Relaxed structures: AsSeCl

In AsSeCl, every Cl atom was replaced by Br or I. Each began in the structure of AsSeCl, and the atoms and the lattice relaxed within its symmetry.

AsSeCl (P3m1), relaxed in rev-vdW-DF2 (VASP):
{"group": "P3m1", "cell": {"a": 3.727, "c": 5.993}, "sites": [["As", "1b", "1/3", "2/3", 0.0028], ["Cl", "1a", 0, 0, 0.7207], ["Se", "1c", "2/3", "1/3", 0.2483]]}

AsSeI (P3m1), relaxed in r2SCAN+D3(BJ) (VASP):
{"group": "P3m1", "cell": {"a": 3.884, "c": 6.566}, "sites": [["As", "1b", "1/3", "2/3", 0.0216], ["I", "1a", 0, 0, 0.7207], ["Se", "1c", "2/3", "1/3", 0.2294]]}

AsSeBr (P3m1), held on the lattice of AsSeCl, relaxed in rev-vdW-DF2 (VASP):
{"group": "P3m1", "cell": {"a": 3.727, "c": 5.993}, "sites": [["As", "1b", "1/3", "2/3", 0.0122], ["Br", "1a", 0, 0, 0.7047], ["Se", "1c", "2/3", "1/3", 0.2548]]}

AsSeBr (P3m1), held on the lattice of AsSeCl, relaxed in r2SCAN+D3(BJ) (VASP):
{"group": "P3m1", "cell": {"a": 3.7, "c": 6.039}, "sites": [["As", "1b", "1/3", "2/3", 0.0124], ["Br", "1a", 0, 0, 0.71], ["Se", "1c", "2/3", "1/3", 0.2493]]}
